Crystal record: Sr5Ta3SbO15 (P3m1)

This crystal was modelled from Sr5Ta4O15 (P-3m1) by replacing 25% of the Ta by Sb in an ordered pattern.

Method
VASP relaxed the cell in HSE06, with PBE PAW potentials (O, Sr_sv, Sb_GW, Ta_pv), a 520 eV cutoff, Gaussian smearing of 0.02 eV, 25% exact exchange screened at 0.2 1/Å, and energies, forces and stresses corrected to twice the k-points along each axis by r2SCAN's change. A copy was also relaxed with r2SCAN (VASP).

Computing times, on virtual CPUs of a shared Intel Xeon server
Method | k-points | One run
HSE06 (VASP) | 2×2×1 | 5.4 min on 8 CPUs
r2SCAN (VASP) | 5×5×2 | 6.1 min on 2 CPUs
LAK (VASP) | 5×5×2 | 7.2 min on 2 CPUs
r2SCAN0 (VASP) | 3×3×1 | 6.9 min on 16 CPUs
One run is the wall time to compute the 24-atom cell from scratch, at fixed geometry with those k-points, plus any analysis of its bands, orbitals and charges, which differs between methods. Semilocal runs correct the energies, forces and stresses of HSE06 (VASP) for a coarse k-mesh, and a single run's time leaves them out.

A machine-learned potential finds that this structure, once disturbed, distorts and gains at least 9 meV per atom. Spin-orbit coupling is left out of the properties listed below, though the crystal holds Sb. The HSE06 k-mesh is coarse, which can put its gap about 0.1 eV off.

Structure
Trigonal, P3m1 (No. 156), with a = 5.661 Å, c = 11.571 Å
O 3d (0.5007, 0.0013, 0.0025), 3d (0.1650, 0.3300, 0.8109), 3d (0.3270, 0.1635, 0.1929), 3d (0.1709, 0.3419, 0.3873), 3d (0.3366, 0.1683, 0.6117)
Sr 1a (0, 0, 0.9988), 1b (1/3, 2/3, 0.2252), 1c (2/3, 1/3, 0.7760), 1b (1/3, 2/3, 0.5511), 1c (2/3, 1/3, 0.4393)
Sb 1a (0, 0, 0.3108)
Ta 1a (0, 0, 0.6834), 1b (1/3, 2/3, 0.8961), 1c (2/3, 1/3, 0.1036)

Stability
At 0 K, the machine-learned potential MACE-MPA-0 finds it unstable, with imaginary vibration at the zone centre (down to 136i cm⁻¹).

Properties
Property | Method and value
Band gap (eV) | HSE06 gives 4.17, r2SCAN gives 3.06
Formation energy (eV/atom) | HSE06 gives −2.904, r2SCAN gives −3.097
Volume per atom (Å³) | HSE06 gives 13.38, r2SCAN gives 13.41
Harmonic-mean electron mass (m_e) | r2SCAN gives 0.985

In HSE06 the gap is nearly direct; the conduction edge is mainly Ta d.